Relaxed structures: FePd

One point defect at a time was put into strained FePd: Fe vacancy; Pd-on-Fe antisite. The perfect cell has 32 atoms. Its lattice was held, and the atoms relaxed.

FePd (P4/mmm), under +1.2% of biaxial strain in the (001) plane, spin-polarized, relaxed in PBE (VASP):
{"group": "P4/mmm", "cell": {"a": 2.741, "c": 3.725}, "sites": [["Fe", "1a", 0, 0, 0], ["Pd", "1d", 0.5, 0.5, 0.5]]}

A neutral Fe vacancy in FePd (P4/mmm), under +1.2% of biaxial strain in the (001) plane, 32-atom cell, spin-polarized, relaxed in PBE (VASP):
{"group": "I4/mmm", "cell": {"a": 7.752, "c": 14.901}, "sites": [["Fe", "2b", 0, 0, 0.5], ["Fe", "4c", 0, 0.5, 0], ["Fe", "4d", 0, 0.5, 0.25], ["Fe", "4e", 0, 0, 0.248], ["Fe", "8f", 0.25, 0.25, 0.25], ["Fe", "8h", 0.2462, 0.2462, 0.5], ["Pd", "16n", 0, 0.2488, 0.1226], ["Pd", "16n", 0, 0.2496, 0.3742]]}

A neutral Pd-on-Fe antisite in FePd (P4/mmm), under +1.2% of biaxial strain in the (001) plane, 32-atom cell, spin-polarized, relaxed in PBE (VASP):
{"group": "I4/mmm", "cell": {"a": 7.752, "c": 14.901}, "sites": [["Fe", "2b", 0, 0, 0.5], ["Fe", "4c", 0, 0.5, 0], ["Fe", "4d", 0, 0.5, 0.25], ["Fe", "4e", 0, 0, 0.2507], ["Fe", "8f", 0.25, 0.25, 0.25], ["Fe", "8h", 0.2489, 0.2489, 0.5], ["Pd", "2a", 0, 0, 0], ["Pd", "16n", 0, 0.2491, 0.3753], ["Pd", "16n", 0, 0.2525, 0.1276]]}
